Relaxed structures: MgZnSn4O10

Biaxial strain was applied to MgZnSn4O10 in the (001) plane. Positive strain is tensile. Indices refer to the conventional cell of the ordered crystal (Amm2). The atoms and the rest of the lattice relaxed, so that the only stress is the imposed one.

MgZnSn4O10 (Amm2), -2% biaxial strain in the (001) plane, relaxed in r2SCAN (VASP):
{"group": "Amm2", "cell": {"a": 10.05, "b": 3.866, "c": 10.505}, "sites": [["Mg", "2b", 0.5, 0, 0.1878], ["O", "2a", 0, 0, 0.2242], ["O", "2b", 0.5, 0, 0.7734], ["O", "4c", 0.1347, 0, 0.9491], ["O", "4c", 0.1895, 0, 0.6939], ["O", "4c", 0.3158, 0, 0.3051], ["O", "4c", 0.3672, 0, 0.051], ["Sn", "4c", 0.184, 0, 0.1342], ["Sn", "4c", 0.318, 0, 0.8664], ["Zn", "2a", 0, 0, 0.8149]]}

MgZnSn4O10 (Amm2), -2% biaxial strain in the (001) plane, relaxed in PBEsol (VASP):
{"group": "Amm2", "cell": {"a": 10.046, "b": 3.874, "c": 10.542}, "sites": [["Mg", "2b", 0.5, 0, 0.1885], ["O", "2a", 0, 0, 0.2252], ["O", "2b", 0.5, 0, 0.7734], ["O", "4c", 0.134, 0, 0.949], ["O", "4c", 0.1882, 0, 0.6952], ["O", "4c", 0.3162, 0, 0.3038], ["O", "4c", 0.3674, 0, 0.0509], ["Sn", "4c", 0.1838, 0, 0.1339], ["Sn", "4c", 0.3175, 0, 0.8666], ["Zn", "2a", 0, 0, 0.814]]}

MgZnSn4O10 (Amm2), -1% biaxial strain in the (001) plane, relaxed in r2SCAN (VASP):
{"group": "Amm2", "cell": {"a": 10.153, "b": 3.905, "c": 10.422}, "sites": [["Mg", "2b", 0.5, 0, 0.1875], ["O", "2a", 0, 0, 0.2241], ["O", "2b", 0.5, 0, 0.7735], ["O", "4c", 0.1356, 0, 0.9487], ["O", "4c", 0.1897, 0, 0.6935], ["O", "4c", 0.3156, 0, 0.3055], ["O", "4c", 0.3663, 0, 0.0513], ["Sn", "4c", 0.1841, 0, 0.1353], ["Sn", "4c", 0.3179, 0, 0.8653], ["Zn", "2a", 0, 0, 0.8154]]}

MgZnSn4O10 (Amm2), -1% biaxial strain in the (001) plane, relaxed in PBEsol (VASP):
{"group": "Amm2", "cell": {"a": 10.148, "b": 3.914, "c": 10.46}, "sites": [["Mg", "2b", 0.5, 0, 0.1882], ["O", "2a", 0, 0, 0.2252], ["O", "2b", 0.5, 0, 0.7734], ["O", "4c", 0.1349, 0, 0.9486], ["O", "4c", 0.1883, 0, 0.6948], ["O", "4c", 0.3161, 0, 0.3041], ["O", "4c", 0.3665, 0, 0.0512], ["Sn", "4c", 0.1838, 0, 0.1349], ["Sn", "4c", 0.3175, 0, 0.8656], ["Zn", "2a", 0, 0, 0.8147]]}

MgZnSn4O10 (Amm2), +1% biaxial strain in the (001) plane, relaxed in r2SCAN (VASP):
{"group": "Amm2", "cell": {"a": 10.358, "b": 3.984, "c": 10.264}, "sites": [["Mg", "2b", 0.5, 0, 0.1864], ["O", "2a", 0, 0, 0.2244], ["O", "2b", 0.5, 0, 0.7733], ["O", "4c", 0.1373, 0, 0.9481], ["O", "4c", 0.1908, 0, 0.6923], ["O", "4c", 0.3148, 0, 0.3065], ["O", "4c", 0.3646, 0, 0.0518], ["Sn", "4c", 0.1841, 0, 0.1374], ["Sn", "4c", 0.3178, 0, 0.8632], ["Zn", "2a", 0, 0, 0.8175]]}

MgZnSn4O10 (Amm2), +1% biaxial strain in the (001) plane, relaxed in PBEsol (VASP):
{"group": "Amm2", "cell": {"a": 10.353, "b": 3.993, "c": 10.301}, "sites": [["Mg", "2b", 0.5, 0, 0.1872], ["O", "2a", 0, 0, 0.2255], ["O", "2b", 0.5, 0, 0.7732], ["O", "4c", 0.1367, 0, 0.9479], ["O", "4c", 0.1892, 0, 0.6937], ["O", "4c", 0.3155, 0, 0.305], ["O", "4c", 0.3647, 0, 0.0516], ["Sn", "4c", 0.1839, 0, 0.1371], ["Sn", "4c", 0.3174, 0, 0.8634], ["Zn", "2a", 0, 0, 0.8165]]}

MgZnSn4O10 (Amm2), +2% biaxial strain in the (001) plane, relaxed in r2SCAN (VASP):
{"group": "Amm2", "cell": {"a": 10.46, "b": 4.024, "c": 10.188}, "sites": [["Mg", "2b", 0.5, 0, 0.1856], ["O", "2a", 0, 0, 0.2246], ["O", "2b", 0.5, 0, 0.7732], ["O", "4c", 0.1381, 0, 0.9478], ["O", "4c", 0.1915, 0, 0.6916], ["O", "4c", 0.3142, 0, 0.3071], ["O", "4c", 0.3638, 0, 0.0519], ["Sn", "4c", 0.1842, 0, 0.1385], ["Sn", "4c", 0.3178, 0, 0.862], ["Zn", "2a", 0, 0, 0.8188]]}

MgZnSn4O10 (Amm2), +2% biaxial strain in the (001) plane, relaxed in PBEsol (VASP):
{"group": "Amm2", "cell": {"a": 10.456, "b": 4.032, "c": 10.225}, "sites": [["Mg", "2b", 0.5, 0, 0.1865], ["O", "2a", 0, 0, 0.2258], ["O", "2b", 0.5, 0, 0.7729], ["O", "4c", 0.1375, 0, 0.9476], ["O", "4c", 0.19, 0, 0.693], ["O", "4c", 0.3151, 0, 0.3056], ["O", "4c", 0.3638, 0, 0.0518], ["Sn", "4c", 0.1839, 0, 0.1381], ["Sn", "4c", 0.3174, 0, 0.8623], ["Zn", "2a", 0, 0, 0.8178]]}

MgZnSn4O10 (Amm2), +2% biaxial strain in the (001) plane, other dimensions held, relaxed in r2SCAN (VASP):
{"group": "Amm2", "cell": {"a": 10.46, "b": 4.024, "c": 10.341}, "sites": [["Mg", "2b", 0.5, 0, 0.1848], ["O", "2a", 0, 0, 0.2233], ["O", "2b", 0.5, 0, 0.7748], ["O", "4c", 0.1381, 0, 0.9484], ["O", "4c", 0.1913, 0, 0.693], ["O", "4c", 0.3142, 0, 0.3057], ["O", "4c", 0.3636, 0, 0.0512], ["Sn", "4c", 0.1844, 0, 0.1378], ["Sn", "4c", 0.3174, 0, 0.8627], ["Zn", "2a", 0, 0, 0.8196]]}

MgZnSn4O10 (Amm2), +2% biaxial strain in the (001) plane, other dimensions held, relaxed in PBEsol (VASP):
{"group": "Amm2", "cell": {"a": 10.456, "b": 4.032, "c": 10.379}, "sites": [["Mg", "2b", 0.5, 0, 0.1858], ["O", "2a", 0, 0, 0.2244], ["O", "2b", 0.5, 0, 0.7746], ["O", "4c", 0.1374, 0, 0.9483], ["O", "4c", 0.1896, 0, 0.6944], ["O", "4c", 0.3151, 0, 0.3042], ["O", "4c", 0.3636, 0, 0.0511], ["Sn", "4c", 0.1842, 0, 0.1374], ["Sn", "4c", 0.3169, 0, 0.863], ["Zn", "2a", 0, 0, 0.8184]]}
